Crystal record: SrCa3Pb12 (Im-3m)

SrCa3Pb12 was derived from SrPb3 (P4/mmm) by replacing 75% of the Sr by Ca in an ordered pattern.

Method
Structure relaxed by r2SCAN in the program VASP. Relaxed separately: PBE (Quantum ESPRESSO) and the machine-learned potential PET-OMAD-S.

Computing times, on virtual CPUs of a shared server
Method | k-points | One run
r2SCAN (VASP) | 4×4×4 | not given
PBE (Quantum ESPRESSO) | 4×4×4 | 96 s on 6 CPUs
PET-OMAD-S | n/a | under 1 s on 1 CPU
One run is the wall time to compute the 16-atom cell from scratch, at fixed geometry with those k-points, plus any analysis of its bands, orbitals and charges, which differs between methods.

The density of states is a broadened average over interpolated bands, and can be 20% or more from the value at the Fermi level itself. In a related crystal, the density of states within 0.4 eV of E_F still moved on a denser k-mesh. The k-mesh alone can make changes of about 3% in the density of states, so its trend here is hardly resolved.

Structure
The crystal is cubic (Im-3m). Its primitive cell in extended XYZ format, in Å:
16
Lattice="4.9472 4.9472 4.9472 -4.9472 4.9472 -4.9472 -4.9472 -4.9472 4.9472" pbc="T T T"
Ca 0 0 0
Ca -4.947 0 0
Ca 0 0 4.947
Sr 0 4.947 0
Pb -7.392 2.445 0
Pb -2.502 2.445 0
Pb 2.445 2.502 4.947
Pb -2.445 2.502 4.947
Pb 0 2.445 2.502
Pb -4.947 2.502 2.445
Pb 0 2.445 7.392
Pb -4.947 2.502 -2.445
Pb -2.502 4.947 -2.502
Pb -2.445 0 2.445
Pb -2.502 4.947 2.502
Pb 2.502 4.947 2.502

Properties
Method | Formation energy (eV/atom) | Volume per atom (Å³) | Bulk modulus (GPa) | Density of states within 0.4 eV of E_F (states/eV per atom)
r2SCAN | −0.421 | 30.27 | n/a | 0.43
PBE | −0.342 | 31.01 | n/a | 0.47
PET-OMAD-S | −0.375 | 29.12 | 39 | n/a

It has no band gap in r2SCAN, and the states at the Fermi level are mainly Pb p.

Stability
At 0 K, PET-OMAD-S finds no imaginary vibration at the zone centre.